Trigonal Li4CaN2 from first principles

This crystal was modelled from Li4ZnN2 (R-3m) by replacing Zn by Ca.

How was it computed?
Our DFT code relaxed the cell in r2SCAN, with our DFT code's soft PAW datasets, plane waves to 500 eV, Gaussian smearing of 0.1 eV. That geometry also served for the hybrid HSE06 (our DFT code) and RPA@r2SCAN (VASP). A copy was also relaxed with the machine-learned potential PET-OMat-S.

Computing times, on virtual CPUs of a shared Intel Xeon server
Method | k-points | One run
r2SCAN (our DFT code) | 12×12×12 | 2.9 min on 1 CPU
r2SCAN (VASP) | 12×12×12 | not given
MS1 (VASP) | 12×12×12 | not given
HSE06 (our DFT code) | 11×11×11 | 97 s on 8 CPUs
RPA@r2SCAN (VASP) | n/a | not given
PET-OMat-S | n/a | under 1 s on 1 CPU
One run is the wall time to compute the 7-atom cell from scratch, at fixed geometry with those k-points, plus any analysis of its bands, orbitals and charges, which differs between methods. The RPA's time for a cell covers about twenty starts of its program, on the primitive cell and several k-meshes, which count as one run.

A machine-learned potential finds that this structure, once disturbed, distorts and gains at least 167 meV per atom. The RPA's numerical error is about 5 meV per atom in a crystal with a clear gap and 15 in one without, or at times three times that, so it doesn't resolve smaller differences. HSE06 tends to make a metal's bands too wide and its moments too large, so a GGA is often nearer to measurement. The density of states is a broadened average over interpolated bands, and can be 20% or more from the value at the Fermi level itself.

Where are the atoms?
Trigonal, R-3m (No. 166, hexagonal axes), with a = 3.675 Å, c = 21.871 Å
Li 6c (0, 0, 0.1990), 6c (0, 0, 0.4363)
N 6c (0, 0, 0.1036)
Ca 3a (0, 0, 0)

What is known of its stability?
At 0 K, PET-OMat-S finds it unstable against strain.

What does the calculation predict?
Property | r2SCAN | HSE06 | RPA@r2SCAN | PET-OMat-S
Formation energy (eV/atom) | −0.337 | n/a | −0.308 | −0.338
Volume per atom (Å³) | 12.18 | n/a | n/a | 12.32
Density of states at E_F (states/eV per atom) | 0.37 | 0.19 | n/a | n/a

It has no band gap in r2SCAN, and the states at the Fermi level are mainly N p. It has none in HSE06 either. In VASP, r2SCAN gives a formation energy of −0.380 eV/atom. Local-orbital LDA in the program SIESTA disagrees on the formation energy, giving −0.638 eV/atom.